B4P2AsSb (R3m)

B4P2AsSb was derived from Ga4P2AsSb (R3m; itself made from GaP by substitution) by replacing Ga by B.

PBE: plane-wave DFT (VASP), gave the structure
PET-OMat-S: machine-learned potential, relaxed for itself

Computing times, on virtual CPUs of a shared server
Method | k-points | One run
PBE (VASP) | 8×8×8 | 62 s on 1 CPU
PET-OMat-S | n/a | under 1 s on 1 CPU
One run is the wall time to compute the 8-atom cell from scratch, at fixed geometry with those k-points, plus any analysis of its bands, orbitals and charges, which differs between methods.

The formation energy's elemental references include orthorhombic P. The hardness isn't simulated, but is estimated as 0.151 times the shear modulus, by Teter's empirical rule. In tests on known covalent crystals, that was typically within 20% of the measured hardness, and at times 50% off. It leaves out the hardening of real samples by alloying, dopants and other defects.

data_B4P2AsSb
_symmetry_space_group_name_H-M 'R3m'
_symmetry_Int_Tables_number 160
_cell_length_a 3.396
_cell_length_b 3.396
_cell_length_c 33.396
_cell_angle_alpha 90
_cell_angle_beta 90
_cell_angle_gamma 120
loop_
_atom_site_label
_atom_site_fract_x
_atom_site_fract_y
_atom_site_fract_z
P1 0 0 0.0646
P2 0 0 0.5591
B1 0 0 0.0068
B2 0 0 0.7498
B3 0 0 0.5004
B4 0 0 0.2439
As1 0 0 0.8125
Sb1 0 0 0.313

At 0 K, PBE finds no imaginary vibration at the zone centre.

Property | PBE | PET-OMat-S
Band gap (eV) | 0.36 | n/a
Formation energy (eV/atom) | −0.009 | −0.005
Volume per atom (Å³) | 13.90 | 13.91
Bulk modulus (GPa) | 133 | 129
Vickers hardness estimate (GPa) | 18.3 | 16.9
Harmonic-mean electron mass (m_e) | 0.313 | n/a
Harmonic-mean hole mass (m_e) | 0.30 | n/a
Shear modulus (GPa) | 121 | 112
Debye temperature from elasticity (K) | 705 | 679
Highest TO phonon at Γ (cm⁻¹) | 779 | 771

In PBE the gap is indirect; the valence edge is mainly B p and Sb p.